Relaxed structures: Ta7Mo

In Ta7Mo, every Ta atom was replaced by Ti, Zr or Nb. Each began in the structure of Ta7Mo, and the atoms and the lattice relaxed within its symmetry.

Ta7Mo (P4/mmm), relaxed in PBEsol (our DFT code):
{"group": "P4/mmm", "cell": {"a": 4.605, "c": 6.529}, "sites": [["Mo", "1d", 0.5, 0.5, 0.5], ["Ta", "1a", 0, 0, 0], ["Ta", "1b", 0, 0, 0.5], ["Ta", "1c", 0.5, 0.5, 0], ["Ta", "4i", 0, 0.5, 0.2552]]}

Ta7Mo (P4/mmm), relaxed in LDA (VASP):
{"group": "P4/mmm", "cell": {"a": 4.574, "c": 6.495}, "sites": [["Mo", "1d", 0.5, 0.5, 0.5], ["Ta", "1a", 0, 0, 0], ["Ta", "1b", 0, 0, 0.5], ["Ta", "1c", 0.5, 0.5, 0], ["Ta", "4i", 0, 0.5, 0.255]]}

Ta7Mo (P4/mmm), relaxed in MS-B86bl (VASP):
{"group": "P4/mmm", "cell": {"a": 4.617, "c": 6.544}, "sites": [["Mo", "1d", 0.5, 0.5, 0.5], ["Ta", "1a", 0, 0, 0], ["Ta", "1b", 0, 0, 0.5], ["Ta", "1c", 0.5, 0.5, 0], ["Ta", "4i", 0, 0.5, 0.2552]]}

Ta7Mo (P4/mmm), relaxed in optB88-vdW (SIESTA):
{"group": "P4/mmm", "cell": {"a": 4.647, "c": 6.591}, "sites": [["Mo", "1d", 0.5, 0.5, 0.5], ["Ta", "1a", 0, 0, 0], ["Ta", "1b", 0, 0, 0.5], ["Ta", "1c", 0.5, 0.5, 0], ["Ta", "4i", 0, 0.5, 0.2551]]}

Ti7Mo (P4/mmm), unstable to distortion according to a learned potential, relaxed in PBEsol (our DFT code):
{"group": "P4/mmm", "cell": {"a": 4.487, "c": 6.452}, "sites": [["Mo", "1d", 0.5, 0.5, 0.5], ["Ti", "1a", 0, 0, 0], ["Ti", "1b", 0, 0, 0.5], ["Ti", "1c", 0.5, 0.5, 0], ["Ti", "4i", 0, 0.5, 0.2673]]}

Ti7Mo (P4/mmm), unstable to distortion according to a learned potential, relaxed in LDA (VASP):
{"group": "P4/mmm", "cell": {"a": 4.438, "c": 6.341}, "sites": [["Mo", "1d", 0.5, 0.5, 0.5], ["Ti", "1a", 0, 0, 0], ["Ti", "1b", 0, 0, 0.5], ["Ti", "1c", 0.5, 0.5, 0], ["Ti", "4i", 0, 0.5, 0.2659]]}

Ti7Mo (P4/mmm), unstable to distortion according to a learned potential, relaxed in MS-B86bl (VASP):
{"group": "P4/mmm", "cell": {"a": 4.544, "c": 6.546}, "sites": [["Mo", "1d", 0.5, 0.5, 0.5], ["Ti", "1a", 0, 0, 0], ["Ti", "1b", 0, 0, 0.5], ["Ti", "1c", 0.5, 0.5, 0], ["Ti", "4i", 0, 0.5, 0.2691]]}

Ti7Mo (P4/mmm), unstable to distortion according to a learned potential, relaxed in HSE06 (our DFT code):
{"group": "P4/mmm", "cell": {"a": 4.545, "c": 6.516}, "sites": [["Mo", "1d", 0.5, 0.5, 0.5], ["Ti", "1a", 0, 0, 0], ["Ti", "1b", 0, 0, 0.5], ["Ti", "1c", 0.5, 0.5, 0], ["Ti", "4i", 0, 0.5, 0.2746]]}

Zr7Mo (P4/mmm), unstable to distortion according to a learned potential, relaxed in PBEsol (our DFT code):
{"group": "P4/mmm", "cell": {"a": 4.859, "c": 7.067}, "sites": [["Mo", "1d", 0.5, 0.5, 0.5], ["Zr", "1a", 0, 0, 0], ["Zr", "1b", 0, 0, 0.5], ["Zr", "1c", 0.5, 0.5, 0], ["Zr", "4i", 0, 0.5, 0.2718]]}

Zr7Mo (P4/mmm), unstable to distortion according to a learned potential, relaxed in LDA (VASP):
{"group": "P4/mmm", "cell": {"a": 4.814, "c": 7.003}, "sites": [["Mo", "1d", 0.5, 0.5, 0.5], ["Zr", "1a", 0, 0, 0], ["Zr", "1b", 0, 0, 0.5], ["Zr", "1c", 0.5, 0.5, 0], ["Zr", "4i", 0, 0.5, 0.2705]]}

Zr7Mo (P4/mmm), unstable to distortion according to a learned potential, relaxed in MS-B86bl (VASP):
{"group": "P4/mmm", "cell": {"a": 4.92, "c": 7.17}, "sites": [["Mo", "1d", 0.5, 0.5, 0.5], ["Zr", "1a", 0, 0, 0], ["Zr", "1b", 0, 0, 0.5], ["Zr", "1c", 0.5, 0.5, 0], ["Zr", "4i", 0, 0.5, 0.2742]]}

Zr7Mo (P4/mmm), unstable to distortion according to a learned potential, relaxed in HSE06 (our DFT code):
{"group": "P4/mmm", "cell": {"a": 4.929, "c": 7.196}, "sites": [["Mo", "1d", 0.5, 0.5, 0.5], ["Zr", "1a", 0, 0, 0], ["Zr", "1b", 0, 0, 0.5], ["Zr", "1c", 0.5, 0.5, 0], ["Zr", "4i", 0, 0.5, 0.2782]]}

Nb7Mo (P4/mmm), relaxed in LDA (VASP):
{"group": "P4/mmm", "cell": {"a": 4.557, "c": 6.472}, "sites": [["Mo", "1d", 0.5, 0.5, 0.5], ["Nb", "1a", 0, 0, 0], ["Nb", "1b", 0, 0, 0.5], ["Nb", "1c", 0.5, 0.5, 0], ["Nb", "4i", 0, 0.5, 0.2542]]}

Nb7Mo (P4/mmm), relaxed in r2SCAN (our DFT code):
{"group": "P4/mmm", "cell": {"a": 4.63, "c": 6.592}, "sites": [["Mo", "1d", 0.5, 0.5, 0.5], ["Nb", "1a", 0, 0, 0], ["Nb", "1b", 0, 0, 0.5], ["Nb", "1c", 0.5, 0.5, 0], ["Nb", "4i", 0, 0.5, 0.2552]]}

Nb7Mo (P4/mmm), relaxed in MS-B86bl (VASP):
{"group": "P4/mmm", "cell": {"a": 4.614, "c": 6.57}, "sites": [["Mo", "1d", 0.5, 0.5, 0.5], ["Nb", "1a", 0, 0, 0], ["Nb", "1b", 0, 0, 0.5], ["Nb", "1c", 0.5, 0.5, 0], ["Nb", "4i", 0, 0.5, 0.2549]]}

Nb7Mo (P4/mmm), relaxed in HSE06 (our DFT code):
{"group": "P4/mmm", "cell": {"a": 4.626, "c": 6.526}, "sites": [["Mo", "1d", 0.5, 0.5, 0.5], ["Nb", "1a", 0, 0, 0], ["Nb", "1b", 0, 0, 0.5], ["Nb", "1c", 0.5, 0.5, 0], ["Nb", "4i", 0, 0.5, 0.2559]]}

Nb7Mo (P4/mmm), relaxed in optB88-vdW (SIESTA):
{"group": "P4/mmm", "cell": {"a": 4.639, "c": 6.596}, "sites": [["Mo", "1d", 0.5, 0.5, 0.5], ["Nb", "1a", 0, 0, 0], ["Nb", "1b", 0, 0, 0.5], ["Nb", "1c", 0.5, 0.5, 0], ["Nb", "4i", 0, 0.5, 0.2544]]}

Zr7Mo (P4/mmm), held on the lattice of Ta7Mo, relaxed in PBEsol (our DFT code):
{"group": "P4/mmm", "cell": {"a": 4.605, "c": 6.529}, "sites": [["Mo", "1d", 0.5, 0.5, 0.5], ["Zr", "1a", 0, 0, 0], ["Zr", "1b", 0, 0, 0.5], ["Zr", "1c", 0.5, 0.5, 0], ["Zr", "4i", 0, 0.5, 0.2627]]}

Zr7Mo (P4/mmm), held on the lattice of Ta7Mo, relaxed in LDA (VASP):
{"group": "P4/mmm", "cell": {"a": 4.575, "c": 6.494}, "sites": [["Mo", "1d", 0.5, 0.5, 0.5], ["Zr", "1a", 0, 0, 0], ["Zr", "1b", 0, 0, 0.5], ["Zr", "1c", 0.5, 0.5, 0], ["Zr", "4i", 0, 0.5, 0.2621]]}

Zr7Mo (P4/mmm), held on the lattice of Ta7Mo, relaxed in r2SCAN (our DFT code):
{"group": "P4/mmm", "cell": {"a": 4.637, "c": 6.577}, "sites": [["Mo", "1d", 0.5, 0.5, 0.5], ["Zr", "1a", 0, 0, 0], ["Zr", "1b", 0, 0, 0.5], ["Zr", "1c", 0.5, 0.5, 0], ["Zr", "4i", 0, 0.5, 0.2645]]}

Zr7Mo (P4/mmm), held on the lattice of Ta7Mo, relaxed in MS-B86bl (VASP):
{"group": "P4/mmm", "cell": {"a": 4.617, "c": 6.544}, "sites": [["Mo", "1d", 0.5, 0.5, 0.5], ["Zr", "1a", 0, 0, 0], ["Zr", "1b", 0, 0, 0.5], ["Zr", "1c", 0.5, 0.5, 0], ["Zr", "4i", 0, 0.5, 0.2633]]}

Zr7Mo (P4/mmm), held on the lattice of Ta7Mo, relaxed in HSE06 (our DFT code):
{"group": "P4/mmm", "cell": {"a": 4.633, "c": 6.591}, "sites": [["Mo", "1d", 0.5, 0.5, 0.5], ["Zr", "1a", 0, 0, 0], ["Zr", "1b", 0, 0, 0.5], ["Zr", "1c", 0.5, 0.5, 0], ["Zr", "4i", 0, 0.5, 0.2679]]}
